Monoclinic PdNi7Si8 from first principles

The starting structure is that of NiSi (Pnma), with 1/8 of the Ni replaced by Pd in one ordered arrangement.

How was it computed?
The geometry is from PBE (VASP, 450 eV cutoff) under symmetry constraints. Values from the machine-learned potential MACE-MPA-0 follow a separate relaxation.

Computing times, on virtual CPUs of a shared server
Method | k-points | One run
PBE (VASP) | 5×9×3 | 3.4 min on 6 CPUs
MACE-MPA-0 | n/a | 1 s on 1 CPU
One run is the wall time to compute the 16-atom cell from scratch, at fixed geometry with those k-points, plus any analysis of its bands, orbitals and charges, which differs between methods.

The density of states is a broadened average over interpolated bands, and can be 20% or more from the value at the Fermi level itself. The properties listed below are for a state with no moment on Ni.

Where are the atoms?
The crystal is monoclinic (Pm). Its primitive cell in fractional coordinates:
a, b, c = 5.697, 3.356, 10.538 Å; α, β, γ = 90°, 89.84°, 90°
Si 0.5641 0 0.4028
Si 0.4198 0.5 0.0868
Si 0.9174 0 0.1579
Si 0.0903 0.5 0.3328
Si 0.5837 0 0.9112
Si 0.407 0.5 0.5966
Si 0.9286 0 0.6703
Si 0.0834 0.5 0.8435
Ni 0.6864 0.5 0.2496
Ni 0.3096 0 0.2393
Ni 0.8113 0.5 0.0041
Ni 0.1941 0 0.4977
Ni 0.6879 0.5 0.7572
Ni 0.3133 0 0.7508
Ni 0.1898 0 0.9963
Pd 0.8135 0.5 0.5029

What is known of its stability?
At 0 K, MACE-MPA-0 finds no imaginary vibration in a supercell of 32 atoms.

What does the calculation predict?
Property | PBE | MACE-MPA-0
Formation energy (eV/atom) | −0.493 | −0.505
Volume per atom (Å³) | 12.59 | 12.42
Bulk modulus (GPa) | n/a | 162
Density of states within 0.4 eV of E_F (states/eV per atom) | 0.30 | n/a

It has no band gap in PBE. The tight-binding model GFN1-xTB disagrees on the volume per atom, giving 14.21 Å³.